Computed properties of Hf2SnS5Se (P3m1)

The starting structure is that of HfS2 (P-3m1), with 1/6 of the S replaced by Se and 1/3 of the Hf replaced by Sn in one ordered arrangement.

Method
HSE06+D3: hybrid DFT (VASP), gave the structure
r2SCAN+D3(BJ): meta-GGA DFT (VASP), relaxed for itself
PET-OMat-S+D3(BJ): machine-learned potential, relaxed for itself

Computing times, on virtual CPUs of a shared Intel Xeon server
Method | k-points | One run
HSE06+D3 (VASP) | 4×4×1 | not given
r2SCAN+D3(BJ) (VASP) | 8×8×2 | not given
TASK (GPAW) | 8×8×2 | 3 min on 2 CPUs
TASK (VASP) | 8×8×2 | not given
r2SCANh (VASP) | 5×5×1 | not given
PET-OMat-S+D3(BJ) | n/a | under 1 s on 1 CPU
One run is the wall time to compute the 9-atom cell from scratch, at fixed geometry with those k-points, plus any analysis of its bands, orbitals and charges, which differs between methods. Semilocal runs correct the energies, forces and stresses of HSE06+D3 (VASP) for a coarse k-mesh, and a single run's time leaves them out.

The formation energy's elemental references include the S8 molecule. HSE06+D3 (VASP): In tests on layered crystals, this functional mostly had a layer's own lattice within 1%, but put the layers 2 to 3% too far apart. The HSE06+D3 k-mesh is coarse, which can put its gap about 0.05 eV off.

Structure
Trigonal, P3m1 (No. 156), with a = 3.647 Å, c = 18.287 Å
S 1c (2/3, 1/3, 0.2554), 1b (1/3, 2/3, 0.0819), 1c (2/3, 1/3, 0.5840), 1b (1/3, 2/3, 0.4107), 1c (2/3, 1/3, 0.9233)
Se 1b (1/3, 2/3, 0.7486)
Sn 1a (0, 0, 0.0026)
Hf 1a (0, 0, 0.3330), 1a (0, 0, 0.6604)

Properties
Band gap (eV): HSE06+D3 gives 1.28, r2SCAN+D3(BJ) gives 0.86
Formation energy (eV/atom): r2SCAN+D3(BJ) gives −1.400, PET-OMat-S+D3(BJ) gives −1.258
Volume per atom (Å³): HSE06+D3 gives 23.40, r2SCAN+D3(BJ) gives 22.90, PET-OMat-S+D3(BJ) gives 22.34
Bulk modulus (GPa): PET-OMat-S+D3(BJ) gives 41
Harmonic-mean electron mass (m_e): HSE06+D3 gives 0.497, r2SCAN+D3(BJ) gives 0.516

In HSE06+D3 the gap is indirect; the valence edge is mainly Se p and S p. Local-orbital LDA in the program PySCF disagrees on the band gap, giving 0.35 eV. LDA in the program GPAW disagrees on the band gap, giving 0.37 eV.

Stability
At 0 K, PET-OMat-S+D3(BJ) finds no imaginary vibration in a supercell of 36 atoms.